Relaxed structures: In2SnI4

In In2SnI4, every I atom was replaced by Cl or Br. Each began in the structure of In2SnI4, and the atoms and the lattice relaxed within its symmetry.

In2SnI4 (C2/m), relaxed in WC (GPAW):
{"group": "C2/m", "cell": {"a": 16.816, "b": 4.47, "c": 9.085, "beta": 119.04}, "sites": [["I", "4i", 0.1165, 0, 0.3942], ["I", "4i", 0.1332, 0.5, 0.9988], ["In", "4i", 0.2177, 0.5, 0.6965], ["Sn", "2a", 0, 0, 0]]}

In2SnI4 (C2/m), relaxed in SG4 (VASP):
{"group": "C2/m", "cell": {"a": 16.998, "b": 4.457, "c": 9.208, "beta": 119.83}, "sites": [["I", "4i", 0.119, 0, 0.3912], ["I", "4i", 0.1321, 0.5, 0.0003], ["In", "4i", 0.2185, 0.5, 0.6968], ["Sn", "2a", 0, 0, 0]]}
